Relaxed structures: CoFe

In CoFe, one Fe atom in 16 was replaced by Cr or Ga. All runs used one cell of 32 atoms, in which the atoms and the lattice relaxed.

Cr substituting for Fe in CoFe (Pm-3m), 1 in 16, spin-polarized, relaxed in PBEsol:
{"group": "Fm-3m", "cell": {"a": 11.216}, "sites": [["Co", "32f", 0.1249, 0.1249, 0.3751], ["Co", "32f", 0.1256, 0.1256, 0.1256], ["Cr", "4a", 0, 0, 0], ["Fe", "4b", 0, 0, 0.5], ["Fe", "8c", 0.25, 0.25, 0.25], ["Fe", "24d", 0, 0.25, 0.25], ["Fe", "24e", 0, 0, 0.2501]]}

Ga substituting for Fe in CoFe (Pm-3m), 1 in 16, spin-polarized, relaxed in PBEsol:
{"group": "Fm-3m", "cell": {"a": 11.218}, "sites": [["Co", "32f", 0.1248, 0.1248, 0.3752], ["Co", "32f", 0.1265, 0.1265, 0.1265], ["Fe", "4b", 0, 0, 0.5], ["Fe", "8c", 0.25, 0.25, 0.25], ["Fe", "24d", 0, 0.25, 0.25], ["Fe", "24e", 0, 0, 0.2501], ["Ga", "4a", 0, 0, 0]]}
